Relaxed structures: FeSe

Films of FeSe with (10-10) faces were cut to different thicknesses. Each has the bulk's composition, and bare surfaces. The in-plane lattice was held at the bulk's, and all atoms relaxed.

The (10-10) surface of FeSe (P63/mmc), 6.4 Å film, spin-polarized, relaxed in PBEsol (GPAW):
8
Lattice="3.7328 0 0 0 4.9076 0 0 0 18.3691" pbc="T T F"
Se 0 1.227 6.546
Fe 1.866 0.036 7.661
Fe 1.866 2.418 7.661
Se 0 3.681 8.56
Se 1.866 1.227 9.809
Fe 0 2.49 10.708
Fe 0 4.872 10.708
Se 1.866 3.681 11.823

The (10-10) surface of FeSe (P63/mmc), 9.7 Å film, spin-polarized, relaxed in PBEsol (GPAW):
12
Lattice="3.7328 0 0 0 4.9076 0 0 0 21.5905" pbc="T T F"
Se 0 1.227 6.486
Fe 1.866 0.025 7.621
Fe 1.866 2.429 7.621
Se 0 3.681 8.626
Se 1.866 1.227 9.788
Fe 0 0 10.795
Fe 0 2.454 10.795
Se 1.866 3.681 11.803
Se 0 1.227 12.964
Fe 1.866 2.479 13.97
Fe 1.866 4.882 13.97
Se 0 3.681 15.105

The (10-10) surface of FeSe (P63/mmc), 12.9 Å film, spin-polarized, relaxed in PBEsol (GPAW):
16
Lattice="3.7328 0 0 0 4.9076 0 0 0 24.8119" pbc="T T F"
Se 0 1.227 6.465
Fe 1.866 0.027 7.601
Fe 1.866 2.427 7.601
Se 0 3.681 8.624
Se 1.866 1.227 9.784
Fe 0 2.456 10.8
Fe 0 4.906 10.8
Se 1.866 3.681 11.856
Se 0 1.227 12.956
Fe 1.866 0.002 14.012
Fe 1.866 2.452 14.012
Se 0 3.681 15.028
Se 1.866 1.227 16.188
Fe 0 2.481 17.211
Fe 0 4.881 17.211
Se 1.866 3.681 18.347
